Relaxed structures: Ni3Al

Biaxial strain was applied to Ni3Al in the (001) plane. Positive strain is tensile. The atoms and the rest of the lattice relaxed, so that the only stress is the imposed one.

Ni3Al (Pm-3m), spin-polarized, relaxed in AM05 (VASP):
{"group": "Pm-3m", "cell": {"a": 3.517}, "sites": [["Al", "1a", 0, 0, 0], ["Ni", "3c", 0, 0.5, 0.5]]}

Ni3Al (Pm-3m), spin-polarized, relaxed in MS0 (VASP):
{"group": "Pm-3m", "cell": {"a": 3.509}, "sites": [["Al", "1a", 0, 0, 0], ["Ni", "3c", 0, 0.5, 0.5]]}

Ni3Al (Pm-3m), -0.8% biaxial strain in the (001) plane, spin-polarized, relaxed in r2SCAN (our DFT code):
{"group": "P4/mmm", "cell": {"a": 3.498, "c": 3.56}, "sites": [["Al", "1a", 0, 0, 0], ["Ni", "1c", 0.5, 0.5, 0], ["Ni", "2e", 0, 0.5, 0.5]]}

Ni3Al (Pm-3m), -0.8% biaxial strain in the (001) plane, spin-polarized, relaxed in PBEsol (our DFT code):
{"group": "P4/mmm", "cell": {"a": 3.491, "c": 3.554}, "sites": [["Al", "1a", 0, 0, 0], ["Ni", "1c", 0.5, 0.5, 0], ["Ni", "2e", 0, 0.5, 0.5]]}

Ni3Al (Pm-3m), -0.8% biaxial strain in the (001) plane, spin-polarized, relaxed in MS0 (VASP):
{"group": "P4/mmm", "cell": {"a": 3.481, "c": 3.536}, "sites": [["Al", "1a", 0, 0, 0], ["Ni", "1c", 0.5, 0.5, 0], ["Ni", "2e", 0, 0.5, 0.5]]}

Ni3Al (Pm-3m), -0.8% biaxial strain in the (001) plane, spin-polarized, relaxed in r2SCAN+rVV10 (our DFT code):
{"group": "P4/mmm", "cell": {"a": 3.489, "c": 3.551}, "sites": [["Al", "1a", 0, 0, 0], ["Ni", "1c", 0.5, 0.5, 0], ["Ni", "2e", 0, 0.5, 0.5]]}

Ni3Al (Pm-3m), -0.8% biaxial strain in the (001) plane, spin-polarized, relaxed in HSE06 (our DFT code):
{"group": "P4/mmm", "cell": {"a": 3.514, "c": 3.577}, "sites": [["Al", "1a", 0, 0, 0], ["Ni", "1c", 0.5, 0.5, 0], ["Ni", "2e", 0, 0.5, 0.5]]}

Ni3Al (Pm-3m), +0.8% biaxial strain in the (001) plane, spin-polarized, relaxed in r2SCAN (our DFT code):
{"group": "P4/mmm", "cell": {"a": 3.554, "c": 3.492}, "sites": [["Al", "1a", 0, 0, 0], ["Ni", "1c", 0.5, 0.5, 0], ["Ni", "2e", 0, 0.5, 0.5]]}

Ni3Al (Pm-3m), +0.8% biaxial strain in the (001) plane, spin-polarized, relaxed in PBEsol (our DFT code):
{"group": "P4/mmm", "cell": {"a": 3.547, "c": 3.483}, "sites": [["Al", "1a", 0, 0, 0], ["Ni", "1c", 0.5, 0.5, 0], ["Ni", "2e", 0, 0.5, 0.5]]}

Ni3Al (Pm-3m), +0.8% biaxial strain in the (001) plane, spin-polarized, relaxed in MS0 (VASP):
{"group": "P4/mmm", "cell": {"a": 3.537, "c": 3.481}, "sites": [["Al", "1a", 0, 0, 0], ["Ni", "1c", 0.5, 0.5, 0], ["Ni", "2e", 0, 0.5, 0.5]]}

Ni3Al (Pm-3m), +0.8% biaxial strain in the (001) plane, spin-polarized, relaxed in r2SCAN+rVV10 (our DFT code):
{"group": "P4/mmm", "cell": {"a": 3.545, "c": 3.483}, "sites": [["Al", "1a", 0, 0, 0], ["Ni", "1c", 0.5, 0.5, 0], ["Ni", "2e", 0, 0.5, 0.5]]}

Ni3Al (Pm-3m), +0.8% biaxial strain in the (001) plane, spin-polarized, relaxed in HSE06 (our DFT code):
{"group": "P4/mmm", "cell": {"a": 3.57, "c": 3.507}, "sites": [["Al", "1a", 0, 0, 0], ["Ni", "1c", 0.5, 0.5, 0], ["Ni", "2e", 0, 0.5, 0.5]]}

Ni3Al (Pm-3m), +1.6% biaxial strain in the (001) plane, spin-polarized, relaxed in r2SCAN (our DFT code):
{"group": "P4/mmm", "cell": {"a": 3.583, "c": 3.456}, "sites": [["Al", "1a", 0, 0, 0], ["Ni", "1c", 0.5, 0.5, 0], ["Ni", "2e", 0, 0.5, 0.5]]}

Ni3Al (Pm-3m), +1.6% biaxial strain in the (001) plane, spin-polarized, relaxed in PBEsol (our DFT code):
{"group": "P4/mmm", "cell": {"a": 3.576, "c": 3.446}, "sites": [["Al", "1a", 0, 0, 0], ["Ni", "1c", 0.5, 0.5, 0], ["Ni", "2e", 0, 0.5, 0.5]]}

Ni3Al (Pm-3m), +1.6% biaxial strain in the (001) plane, spin-polarized, relaxed in AM05 (VASP):
{"group": "P4/mmm", "cell": {"a": 3.573, "c": 3.441}, "sites": [["Al", "1a", 0, 0, 0], ["Ni", "1c", 0.5, 0.5, 0], ["Ni", "2e", 0, 0.5, 0.5]]}

Ni3Al (Pm-3m), +1.6% biaxial strain in the (001) plane, spin-polarized, relaxed in MS0 (VASP):
{"group": "P4/mmm", "cell": {"a": 3.565, "c": 3.453}, "sites": [["Al", "1a", 0, 0, 0], ["Ni", "1c", 0.5, 0.5, 0], ["Ni", "2e", 0, 0.5, 0.5]]}

Ni3Al (Pm-3m), +1.6% biaxial strain in the (001) plane, spin-polarized, relaxed in r2SCAN+rVV10 (our DFT code):
{"group": "P4/mmm", "cell": {"a": 3.573, "c": 3.447}, "sites": [["Al", "1a", 0, 0, 0], ["Ni", "1c", 0.5, 0.5, 0], ["Ni", "2e", 0, 0.5, 0.5]]}

Ni3Al (Pm-3m), +1.6% biaxial strain in the (001) plane, spin-polarized, relaxed in HSE06 (our DFT code):
{"group": "P4/mmm", "cell": {"a": 3.599, "c": 3.472}, "sites": [["Al", "1a", 0, 0, 0], ["Ni", "1c", 0.5, 0.5, 0], ["Ni", "2e", 0, 0.5, 0.5]]}

Ni3Al (Pm-3m), +1.6% biaxial strain in the (001) plane, spin-polarized, relaxed in LDA (SIESTA) (doubtful):
{"group": "P4/mmm", "cell": {"a": 3.537, "c": 3.405}, "sites": [["Al", "1a", 0, 0, 0], ["Ni", "1c", 0.5, 0.5, 0], ["Ni", "2e", 0, 0.5, 0.5]]}

Ni3Al (Pm-3m), +1.6% biaxial strain in the (001) plane, other dimensions held, spin-polarized, relaxed in r2SCAN (our DFT code):
{"group": "P4/mmm", "cell": {"a": 3.583, "c": 3.526}, "sites": [["Al", "1a", 0, 0, 0], ["Ni", "1c", 0.5, 0.5, 0], ["Ni", "2e", 0, 0.5, 0.5]]}

Ni3Al (Pm-3m), +1.6% biaxial strain in the (001) plane, other dimensions held, spin-polarized, relaxed in PBEsol (our DFT code):
{"group": "P4/mmm", "cell": {"a": 3.576, "c": 3.519}, "sites": [["Al", "1a", 0, 0, 0], ["Ni", "1c", 0.5, 0.5, 0], ["Ni", "2e", 0, 0.5, 0.5]]}

Ni3Al (Pm-3m), +1.6% biaxial strain in the (001) plane, other dimensions held, spin-polarized, relaxed in MS0 (VASP):
{"group": "P4/mmm", "cell": {"a": 3.565, "c": 3.509}, "sites": [["Al", "1a", 0, 0, 0], ["Ni", "1c", 0.5, 0.5, 0], ["Ni", "2e", 0, 0.5, 0.5]]}

Ni3Al (Pm-3m), +1.6% biaxial strain in the (001) plane, other dimensions held, spin-polarized, relaxed in r2SCAN+rVV10 (our DFT code):
{"group": "P4/mmm", "cell": {"a": 3.573, "c": 3.517}, "sites": [["Al", "1a", 0, 0, 0], ["Ni", "1c", 0.5, 0.5, 0], ["Ni", "2e", 0, 0.5, 0.5]]}

Ni3Al (Pm-3m), +1.6% biaxial strain in the (001) plane, other dimensions held, spin-polarized, relaxed in HSE06 (our DFT code):
{"group": "P4/mmm", "cell": {"a": 3.599, "c": 3.542}, "sites": [["Al", "1a", 0, 0, 0], ["Ni", "1c", 0.5, 0.5, 0], ["Ni", "2e", 0, 0.5, 0.5]]}
